Crystal record: Ta2RuSi2 (P4/mbm)

The starting structure is a calculated one from the Alexandria database (agm003018568).

Method
The geometry is from r2SCAN (VASP, 450 eV cutoff) under symmetry constraints. Values from the machine-learned potential PET-OMat-S, revTPSS (VASP) and TM (VASP) follow a separate relaxation.

Computing times, on virtual CPUs of a shared Intel Xeon server
Method | k-points | One run
r2SCAN (VASP) | 5×5×7 | not given
r2SCAN (GPAW) | 5×5×7 | 2.5 min on 6 CPUs
revTPSS (VASP) | 5×5×7 | not given
TM (VASP) | 5×5×7 | not given
HSE06 (VASP) | 6×6×8 | not given
PET-OMat-S | n/a | under 1 s on 1 CPU
PBEsol+DMFT (w2dynamics) | 8×6×6 | not given
One run is the wall time to compute the 10-atom cell from scratch, at fixed geometry with those k-points, plus any analysis of its bands, orbitals and charges, which differs between methods. HSE06 (VASP) takes its exact exchange from every second k-point along each axis. DMFT's k-points and times are for primitive cells, which can have fewer atoms, and one run covers its bands and all the iterations of its loop.

TM is Tao and Mo's meta-GGA, which comes from an expansion of the density matrix.

Properties
Property | r2SCAN | PET-OMat-S | revTPSS | TM
Formation energy (eV/atom) | −0.594 | −0.568 | −0.648 | −0.683
Volume per atom (Å³) | 14.97 | 15.20 | 14.81 | 14.84
Bulk modulus (GPa) | 234 | 220 | n/a | n/a
Shear modulus (GPa) | 135 | 125 | n/a | n/a
Debye temperature from elasticity (K) | 460 | 444 | n/a | n/a

It has no band gap in r2SCAN. It has none in HSE06 either. The hybrid TPSSh in the program VASP has no result, as it ends with partly filled bands, in which exact exchange at long range can trap a run. Dynamical mean-field theory (PBEsol+DMFT in w2dynamics; U = 4.7 eV and J = 0.62 eV on Ru d) describes the paramagnet at 600 K. Such results depend on U and J. The paramagnet is a Fermi liquid. It has a mass enhancement of 1.0 and no large unscreened d moment.

Stability
At 0 K, PET-OMat-S finds no imaginary vibration in a supercell of 80 atoms.

Structure
data_Ta2RuSi2
_symmetry_space_group_name_H-M 'P4/mbm'
_symmetry_Int_Tables_number 127
_cell_length_a 6.062
_cell_length_b 6.062
_cell_length_c 4.074
_cell_angle_alpha 90
_cell_angle_beta 90
_cell_angle_gamma 90
loop_
_atom_site_label
_atom_site_fract_x
_atom_site_fract_y
_atom_site_fract_z
Si1 0.1379 0.3621 0.5
Ru1 0 0 0.5
Ta1 0.3397 0.1603 0